Relaxed structures: ZrTaSnSe6

In ZrTaSnSe6, every Se atom was replaced by S or Te. Each began in the structure of ZrTaSnSe6, and the atoms and the lattice relaxed within its symmetry.

ZrTaSnSe6 (P3m1), relaxed in rVV10:
{"group": "P3m1", "cell": {"a": 3.762, "c": 18.582}, "sites": [["Se", "1b", "1/3", "2/3", 0.0852], ["Se", "1b", "1/3", "2/3", 0.4249], ["Se", "1b", "1/3", "2/3", 0.7513], ["Se", "1c", "2/3", "1/3", 0.2459], ["Se", "1c", "2/3", "1/3", 0.5828], ["Se", "1c", "2/3", "1/3", 0.91], ["Sn", "1a", 0, 0, 0.3352], ["Ta", "1a", 0, 0, 0.6671], ["Zr", "1a", 0, 0, 0.9978]]}

ZrTaSnSe6 (P3m1), relaxed in HSE06+D3(BJ):
{"group": "P3m1", "cell": {"a": 3.637, "c": 17.888}, "sites": [["Se", "1b", "1/3", "2/3", 0.0878], ["Se", "1b", "1/3", "2/3", 0.4256], ["Se", "1b", "1/3", "2/3", 0.7541], ["Se", "1c", "2/3", "1/3", 0.2452], ["Se", "1c", "2/3", "1/3", 0.5801], ["Se", "1c", "2/3", "1/3", 0.9071], ["Sn", "1a", 0, 0, 0.3352], ["Ta", "1a", 0, 0, 0.6672], ["Zr", "1a", 0, 0, 0.9976]]}

ZrTaSnS6 (P3m1), relaxed in rVV10:
{"group": "P3m1", "cell": {"a": 3.618, "c": 17.593}, "sites": [["S", "1b", "1/3", "2/3", 0.0829], ["S", "1b", "1/3", "2/3", 0.4224], ["S", "1b", "1/3", "2/3", 0.7491], ["S", "1c", "2/3", "1/3", 0.2484], ["S", "1c", "2/3", "1/3", 0.5849], ["S", "1c", "2/3", "1/3", 0.9123], ["Sn", "1a", 0, 0, 0.3353], ["Ta", "1a", 0, 0, 0.667], ["Zr", "1a", 0, 0, 0.9977]]}

ZrTaSnS6 (P3m1), relaxed in HSE06+D3(BJ):
{"group": "P3m1", "cell": {"a": 3.516, "c": 17.045}, "sites": [["S", "1b", "1/3", "2/3", 0.0851], ["S", "1b", "1/3", "2/3", 0.4228], ["S", "1b", "1/3", "2/3", 0.7517], ["S", "1c", "2/3", "1/3", 0.248], ["S", "1c", "2/3", "1/3", 0.5826], ["S", "1c", "2/3", "1/3", 0.9097], ["Sn", "1a", 0, 0, 0.3353], ["Ta", "1a", 0, 0, 0.6672], ["Zr", "1a", 0, 0, 0.9975]]}

ZrTaSnTe6 (P3m1), relaxed in rVV10:
{"group": "P3m1", "cell": {"a": 3.987, "c": 20.343}, "sites": [["Sn", "1a", 0, 0, 0.3352], ["Ta", "1a", 0, 0, 0.6682], ["Te", "1b", "1/3", "2/3", 0.0858], ["Te", "1b", "1/3", "2/3", 0.4284], ["Te", "1b", "1/3", "2/3", 0.7529], ["Te", "1c", "2/3", "1/3", 0.2425], ["Te", "1c", "2/3", "1/3", 0.5832], ["Te", "1c", "2/3", "1/3", 0.9071], ["Zr", "1a", 0, 0, 0.9967]]}

ZrTaSnTe6 (P3m1), relaxed in HSE06+D3(BJ):
{"group": "P3m1", "cell": {"a": 3.839, "c": 19.234}, "sites": [["Sn", "1a", 0, 0, 0.3353], ["Ta", "1a", 0, 0, 0.6674], ["Te", "1b", "1/3", "2/3", 0.0909], ["Te", "1b", "1/3", "2/3", 0.4298], ["Te", "1b", "1/3", "2/3", 0.7565], ["Te", "1c", "2/3", "1/3", 0.2415], ["Te", "1c", "2/3", "1/3", 0.5782], ["Te", "1c", "2/3", "1/3", 0.9032], ["Zr", "1a", 0, 0, 0.9972]]}

ZrTaSnS6 (P3m1), held on the lattice of ZrTaSnSe6, relaxed in r2SCAN+D3(BJ):
{"group": "P3m1", "cell": {"a": 3.701, "c": 18.615}, "sites": [["S", "1b", "1/3", "2/3", 0.0725], ["S", "1b", "1/3", "2/3", 0.4156], ["S", "1b", "1/3", "2/3", 0.741], ["S", "1c", "2/3", "1/3", 0.2592], ["S", "1c", "2/3", "1/3", 0.5934], ["S", "1c", "2/3", "1/3", 0.9183], ["Sn", "1a", 0, 0, 0.3374], ["Ta", "1a", 0, 0, 0.6672], ["Zr", "1a", 0, 0, 0.9955]]}

ZrTaSnS6 (P3m1), held on the lattice of ZrTaSnSe6, relaxed in rVV10:
{"group": "P3m1", "cell": {"a": 3.762, "c": 18.581}, "sites": [["S", "1b", "1/3", "2/3", 0.0731], ["S", "1b", "1/3", "2/3", 0.4184], ["S", "1b", "1/3", "2/3", 0.7412], ["S", "1c", "2/3", "1/3", 0.2575], ["S", "1c", "2/3", "1/3", 0.5919], ["S", "1c", "2/3", "1/3", 0.918], ["Sn", "1a", 0, 0, 0.3379], ["Ta", "1a", 0, 0, 0.6665], ["Zr", "1a", 0, 0, 0.9957]]}

ZrTaSnS6 (P3m1), held on the lattice of ZrTaSnSe6, relaxed in HSE06+D3(BJ):
{"group": "P3m1", "cell": {"a": 3.637, "c": 17.898}, "sites": [["S", "1b", "1/3", "2/3", 0.0767], ["S", "1b", "1/3", "2/3", 0.4176], ["S", "1b", "1/3", "2/3", 0.7461], ["S", "1c", "2/3", "1/3", 0.2549], ["S", "1c", "2/3", "1/3", 0.59], ["S", "1c", "2/3", "1/3", 0.9148], ["Sn", "1a", 0, 0, 0.3363], ["Ta", "1a", 0, 0, 0.6679], ["Zr", "1a", 0, 0, 0.9958]]}
